Orthorhombic TiHf2NbC4 from first principles

TiHf2NbC4 was built from TiTa2NbC4 (Pmm2; itself made from TaC by substitution) by replacing Ta by Hf.

Method
The DFT code relaxed the cell in r2SCAN, with the DFT code's soft PAW datasets, plane waves to 500 eV, Gaussian smearing of 0.1 eV. A copy was also relaxed with PBEsol.

Computing times, on virtual CPUs of a shared AMD EPYC server
Method | k-points | One run
r2SCAN | 11×8×6 | 93 s on 1 CPU
PBEsol | 11×8×6 | 68 s on 1 CPU
r2SCAN+SOC | 11×8×6 | 2.2 min on 2 CPUs
HSE06 | 9×7×5 | 67 s on 4 CPUs
HISS | 9×7×5 | 68 s on 4 CPUs
One run is the wall time to compute the 8-atom cell from scratch, at fixed geometry with those k-points, plus any analysis of its bands, orbitals and charges, which differs between methods.

The formation energy's elemental references include diamond-cubic C. The resistivity is only the part that phonons cause in a perfect, ordered crystal, by the Boltzmann equation with harmonic phonons and no thermal expansion. In tests, half of 74 compounds measured 1.1 to 2 times r2SCAN's value, or 1.2 to 2.1 times PBEsol's, in part from their defects. A quarter measured more, carbides often several times as much, and a few about a third less than was computed. Spin-orbit coupling is left out, and can matter with Hf: in tests with Ta, W, Re, Ir and Pt, leaving it out put the resistivity 4 to 36% low. The mean over directions is the inverse of the mean conductivity, and is near a polycrystal's value.

Structure
The crystal is orthorhombic (Pmm2). Its primitive cell in POSCAR format:
TiHf2NbC4
1.0
3.1983 0 0
0 4.5292 0
0 0 6.4034
C Ti Nb Hf
4 1 1 2
Direct
0 0.5 0.5061
0.5 0 0.2583
0 0.5 0.9943
0.5 0 0.7412
0 0 0.5008
0.5 0.5 0.7463
0 0 0.9987
0.5 0.5 0.2544

Properties
Method | Formation energy (eV/atom) | Volume per atom (Å³) | Resistivity from phonons at 300 K (mean over directions), in μΩ cm | Bulk modulus (GPa)
r2SCAN | −1.004 | 11.59 | 19.2 | n/a
PBEsol | −0.889 | 11.35 | 17.7 | 270

It has no band gap in r2SCAN, and the states at the Fermi level are mainly C p, Nb d, Hf d and Ti d. It has none in HSE06 or HISS either.

Stability
At 0 K, r2SCAN finds no imaginary vibration in a supercell of 192 atoms.